Crystal record: Bi2TaSe3 (P3m1)

Bi2TaSe3 was built from Bi2SbTe3 (P3m1; itself made from BiTe by substitution) by replacing Te by Se, then replacing Sb by Ta.

Method
The geometry is from PBE+D3(BJ) (VASP, 450 eV cutoff) under symmetry constraints.

Computing times, on virtual CPUs of a shared server
Method | k-points | One run
PBE+D3(BJ) (VASP) | 8×8×1 | 4 min on 1 CPU
One run is the wall time to compute the 12-atom cell from scratch, at fixed geometry with those k-points, plus any analysis of its bands, orbitals and charges, which differs between methods.

An atom moved by 0.9 Å as the cell relaxed, so its bonds may not be those that it was built with. The cell's proportions changed by 38% as it relaxed. A machine-learned potential finds that this structure, once disturbed, distorts and gains at least 16 meV per atom. The density of states is a broadened average over interpolated bands, and can be 20% or more from the value at the Fermi level itself.

Structure
The crystal is trigonal (P3m1). Its primitive cell in POSCAR format:
Bi2TaSe3
1.0
-1.7925 -3.1047 0
3.585 0 0
0 0 26.6503
Ta Se Bi
2 6 4
Direct
0 0 0.8807
0.6667 0.3333 0.4499
0.6667 0.3333 0.9407
0.3333 0.6667 0.0449
0 0 0.391
0 0 0.633
0.3333 0.6667 0.8197
0.6667 0.3333 0.204
0.6667 0.3333 0.7062
0.3333 0.6667 0.2806
0 0 0.1151
0.3333 0.6667 0.5342

Properties
Property | PBE+D3(BJ)
Formation energy (eV/atom) | −0.255
Volume per atom (Å³) | 24.72
Density of states within 0.4 eV of E_F (states/eV per atom) | 0.55

It has no band gap in PBE+D3(BJ).